Relaxed structures: TaSnPtS6

One point defect at a time was put into a sheet of TaSnPtS6: S vacancy (next to 1 Ta); S vacancy (next to 1 Pt and 2 Sn). The perfect cell has 27 atoms. Its lattice was held, and the atoms relaxed.

A sheet of TaSnPtS6, relaxed in PBEsol:
27
Lattice="-5.2701 -9.3792 0 10.54 -0.0001 0 0 0 15.9467" pbc="T T F"
S -3.513 -8.485 6.611
S 0 -8.485 6.611
S 3.513 -8.485 6.611
S -1.757 -4.961 6.553
S 1.757 -4.961 6.553
S 5.27 -4.961 6.553
S 0 -2.109 6.679
S 3.513 -2.109 6.679
S 7.027 -2.109 6.679
Sn 0 -6.211 7.925
Sn 3.513 -6.211 7.925
Sn 7.027 -6.211 7.925
Pt 1.757 -3.085 7.992
Pt 5.27 -3.085 7.992
Pt 8.783 -3.085 7.992
Ta 0 -0.057 8.087
Ta 3.513 -0.057 8.087
Ta 7.027 -0.057 8.087
S 0 -4 9.293
S 3.513 -4 9.293
S 7.027 -4 9.293
S -1.757 -7.455 9.42
S 1.757 -7.455 9.42
S 5.27 -7.455 9.42
S 1.757 -1.154 9.438
S 5.27 -1.154 9.438
S 8.783 -1.154 9.438

A neutral S vacancy (next to 1 Ta) in a sheet of TaSnPtS6, 27-atom cell, relaxed in PBEsol:
26
Lattice="-5.2701 -9.3792 0 10.54 -0.0001 0 0 0 15.9467" pbc="T T F"
S 0 -2.401 6.392
S 0 -8.411 6.515
S 5.27 -4.886 6.513
S -3.591 -8.472 6.642
S 3.591 -8.472 6.642
S -1.884 -5.077 6.714
S 1.884 -5.077 6.714
S 3.518 -2.106 6.686
S 7.022 -2.106 6.686
Ta 0 -0.496 7.673
Ta -1.74 -9.345 7.997
Ta 1.74 -9.345 7.997
Sn 0 -6.212 7.994
Pt 1.738 -3.061 7.971
Pt 8.802 -3.061 7.971
Pt 5.27 -3.026 7.999
Sn 3.731 -6.166 8.193
Sn 6.809 -6.166 8.193
S 0 -3.972 9.309
S 1.691 -1.073 9.337
S 8.849 -1.073 9.337
S 3.479 -3.815 9.366
S 7.061 -3.815 9.366
S 5.27 -1.079 9.35
S -1.734 -7.543 9.485
S 1.734 -7.544 9.485

A neutral S vacancy (next to 1 Pt and 2 Sn) in a sheet of TaSnPtS6, 27-atom cell, relaxed in PBEsol:
26
Lattice="-5.2701 -9.3792 0 10.54 -0.0001 0 0 0 15.9467" pbc="T T F"
S -1.885 -5.001 6.541
S 1.785 -5.007 6.496
S 0.013 -8.565 6.607
S 6.949 -2.113 6.631
S 3.566 -8.611 6.67
S -3.555 -8.534 6.666
S 3.488 -2.071 6.702
S -0.051 -2.159 6.757
Sn 3.69 -6.194 7.814
Sn -0.026 -6.282 7.879
Sn 6.749 -6.176 7.884
Pt 1.744 -3.158 7.958
Pt 8.698 -3.132 7.977
Ta 3.634 -0.11 8.148
Pt 5.233 -2.651 8.164
Ta 7.035 -0.257 8.15
Ta 0.066 -0.024 8.178
S 1.902 -7.335 9.246
S -0.048 -4.08 9.216
S 3.605 -3.972 9.213
S -1.951 -7.3 9.302
S 6.856 -3.948 9.254
S 1.817 -1.255 9.42
S 8.786 -1.24 9.488
S 5.238 -7.735 9.721
S 5.298 -0.566 9.797
